Relaxed structures: Bi2Te2S

A second layer was laid on a sheet of Bi2Te2S, in different stackings. The atoms and the in-plane lattice relaxed, and the threefold axis kept the layers from sliding.

A sheet of Bi2Te2S, relaxed in r2SCAN+D3(BJ) (VASP):
5
Lattice="4.2438 0 0 -2.1219 3.6753 0 0 0 20.0166" pbc="T T F"
Te 0 2.45 6.485
Bi 2.122 1.225 8.263
S 0 0 10.008
Bi 0 2.45 11.754
Te 2.122 1.225 13.532

A sheet of Bi2Te2S, relaxed in PBE+D3(BJ) (GPAW):
5
Lattice="4.2185 0 0 -2.1093 3.6534 0 0 0 20.0166" pbc="T T F"
Te 0 2.436 6.473
Bi 2.109 1.218 8.273
S 0 0 10.008
Bi 0 2.436 11.743
Te 2.109 1.218 13.543

A sheet of Bi2Te2S, two layers, parallel, Te over S, relaxed in r2SCAN+D3(BJ) (VASP):
10
Lattice="4.248 0 0 -2.124 3.6789 0 0 0 30.1396" pbc="T T F"
Te 0 2.453 6.46
Bi 2.124 1.226 8.235
S 0 0 9.978
Bi 0 2.453 11.716
Te 2.124 1.226 13.495
Te 0 0 16.645
Bi 0 2.453 18.424
S 2.124 1.226 20.162
Bi 0 0 21.905
Te 0 2.453 23.679

A sheet of Bi2Te2S, two layers, parallel, Te over S, relaxed in PBE+D3(BJ) (GPAW):
10
Lattice="4.2294 0 0 -2.1147 3.6628 0 0 0 30.1396" pbc="T T F"
Te 0 2.442 6.644
Bi 2.115 1.221 8.436
S 0 0 10.164
Bi 0 2.442 11.885
Te 2.115 1.221 13.686
Te 0 0 16.454
Bi 0 2.442 18.255
S 2.115 1.221 19.975
Bi 0 0 21.703
Te 0 2.442 23.496

A sheet of Bi2Te2S, two layers, parallel, Te over Te, relaxed in r2SCAN+D3(BJ) (VASP):
10
Lattice="4.2399 0 0 -2.1199 3.6719 0 0 0 30.8396" pbc="T T F"
Te 0 2.448 6.371
Bi 2.12 1.224 8.15
S 0 0 9.897
Bi 0 2.448 11.642
Te 2.12 1.224 13.424
Te 2.12 1.224 17.416
Bi 0 0 19.198
S 0 2.448 20.943
Bi 2.12 1.224 22.69
Te 0 0 24.469

A sheet of Bi2Te2S, two layers, parallel, Te over Te, relaxed in PBE+D3(BJ) (GPAW):
10
Lattice="4.2135 0 0 -2.1067 3.649 0 0 0 30.8396" pbc="T T F"
Te 0 2.433 6.458
Bi 2.107 1.216 8.26
S 0 0 9.996
Bi 0 2.433 11.729
Te 2.107 1.216 13.536
Te 2.107 1.216 17.303
Bi 0 0 19.11
S 0 2.433 20.844
Bi 2.107 1.216 22.58
Te 0 0 24.382

A sheet of Bi2Te2S, two layers, turned 180°, Te over S, relaxed in r2SCAN+D3(BJ) (VASP):
10
Lattice="4.2446 0 0 -2.1223 3.6759 0 0 0 30.1396" pbc="T T F"
Te 0 2.451 6.421
Bi 2.122 1.225 8.197
S 0 0 9.941
Bi 0 2.451 11.683
Te 2.122 1.225 13.463
Te 0 0 16.676
Bi 2.122 1.225 18.456
S 0 2.451 20.199
Bi 0 0 21.943
Te 2.122 1.225 23.72

A sheet of Bi2Te2S, two layers, turned 180°, Te over S, relaxed in PBE+D3(BJ) (GPAW):
10
Lattice="4.2201 0 0 -2.11 3.6547 0 0 0 30.1396" pbc="T T F"
Te 0 2.436 6.552
Bi 2.11 1.218 8.351
S 0 0 10.082
Bi 0 2.436 11.814
Te 2.11 1.218 13.617
Te 0 0 16.519
Bi 2.11 1.218 18.326
S 0 2.436 20.057
Bi 0 0 21.791
Te 2.11 1.218 23.589

A sheet of Bi2Te2S, two layers, turned 180°, Te over Te, relaxed in r2SCAN+D3(BJ) (VASP):
10
Lattice="4.2402 0 0 -2.1201 3.6721 0 0 0 30.8396" pbc="T T F"
Te 0 2.448 6.356
Bi 2.12 1.224 8.135
S 0 0 9.881
Bi 0 2.448 11.626
Te 2.12 1.224 13.408
Te 2.12 1.224 17.432
Bi 0 2.448 19.214
S 0 0 20.958
Bi 2.12 1.224 22.704
Te 0 2.448 24.484

A sheet of Bi2Te2S, two layers, turned 180°, Te over Te, relaxed in PBE+D3(BJ) (GPAW):
10
Lattice="4.2149 0 0 -2.1074 3.6502 0 0 0 30.8396" pbc="T T F"
Te 0 2.433 6.455
Bi 2.107 1.217 8.256
S 0 0 9.991
Bi 0 2.433 11.722
Te 2.107 1.217 13.528
Te 2.107 1.217 17.312
Bi 0 2.433 19.118
S 0 0 20.848
Bi 2.107 1.217 22.583
Te 0 2.433 24.384
